Relaxed structures: GaSb

One point defect at a time was put into GaSb: Ga-on-Sb antisite; Ga vacancy. The perfect cell has 36 atoms. Its lattice was held, and the atoms relaxed.

A neutral Ga-on-Sb antisite in GaSb (P3m1), 36-atom cell, relaxed in PBEsol (VASP):
{"group": "R3m", "cell": {"a": 12.92, "c": 21.299}, "sites": [["Ga", "3a", 0, 0, 0.2863], ["Ga", "3a", 0, 0, 0.4004], ["Ga", "3a", 0, 0, 0.6117], ["Ga", "3a", 0, 0, 0.9441], ["Ga", "9b", 0.1034, 0.2068, 0.4439], ["Ga", "9b", 0.1101, 0.555, 0.7772], ["Ga", "9b", 0.1107, 0.5553, 0.4449], ["Ga", "18c", 0.0006, 0.3353, 0.9446], ["Sb", "3a", 0, 0, 0.0688], ["Sb", "3a", 0, 0, 0.7363], ["Sb", "9b", 0.1093, 0.2186, 0.2353], ["Sb", "9b", 0.1105, 0.5553, 0.5694], ["Sb", "9b", 0.1106, 0.5553, 0.2354], ["Sb", "18c", 0.0015, 0.331, 0.4027]]}
